Computed properties of Lu2Sc2S4Br3Cl (Fmm2)

This crystal was derived from LuScS2Br2 (Pmm2) by replacing 25% of the Br by Cl in an ordered pattern.

r2SCAN+D3(BJ): meta-GGA DFT (our DFT code), gave the structure
HSE06+D3: hybrid DFT (VASP), relaxed for itself
rVV10: plane-wave DFT (our DFT code), relaxed for itself

Computing times, on virtual CPUs of a shared AMD EPYC server
Method | k-points | One run
r2SCAN+D3(BJ) (our DFT code) | 4×4×4 | 79 s on 1 CPU
rVV10 (our DFT code) | 4×4×4 | 38 s on 1 CPU
r2SCAN (VASP) | 4×4×4 | not given
SCAN+rVV10 (VASP) | 4×4×4 | not given
HSE06+D3 (VASP) | 2×2×2 | not given
r2SCANh (our DFT code) | 2×2×2 | 45 s on 1 CPU
One run is the wall time to compute the 12-atom cell from scratch, at fixed geometry with those k-points, plus any analysis of its bands, orbitals and charges, which differs between methods. Semilocal runs correct the energies, forces and stresses of HSE06+D3 (VASP) for a coarse k-mesh, and a single run's time leaves them out.

The formation energy's elemental references include the Br2 molecule and the S8 molecule. HSE06+D3 (VASP): In tests on layered crystals, this functional mostly had a layer's own lattice within 1%, but put the layers 2 to 3% too far apart. The HSE06+D3 k-mesh is coarse, which can put its gap about 0.1 eV off.

data_Lu2Sc2S4Br3Cl
_symmetry_space_group_name_H-M 'Fmm2'
_symmetry_Int_Tables_number 42
_cell_length_a 7.636
_cell_length_b 10.355
_cell_length_c 15.776
_cell_angle_alpha 90
_cell_angle_beta 90
_cell_angle_gamma 90
loop_
_atom_site_label
_atom_site_fract_x
_atom_site_fract_y
_atom_site_fract_z
S1 0 0 0.7324
S2 0 0 0.2303
S3 0.25 0.25 0.1376
Sc1 0.2529 0 0.1203
Cl1 0 0 0.5147
Br1 0 0 0.0043
Br2 0.25 0.25 0.3786
Lu1 0 0.2494 0.2549

Property | Method and value
Band gap (eV) | r2SCAN+D3(BJ) gives 2.48, HSE06+D3 gives 3.33, rVV10 gives 2.04
Formation energy (eV/atom) | r2SCAN+D3(BJ) gives −2.343, rVV10 gives −2.136
Volume per atom (Å³) | r2SCAN+D3(BJ) gives 25.99, HSE06+D3 gives 27.17, rVV10 gives 26.26
Bulk modulus (GPa) | rVV10 gives 30
Harmonic-mean electron mass (m_e) | r2SCAN+D3(BJ) gives 1.653

In r2SCAN+D3(BJ) the gap is indirect; the valence edge is mainly S p; the conduction edge is mainly Sc d. The machine-learned potential PET-OMAD-S+D3(BJ) disagrees on the volume per atom, giving 23.86 Å³.

At 0 K, r2SCAN+D3(BJ) finds no imaginary vibration at the zone centre.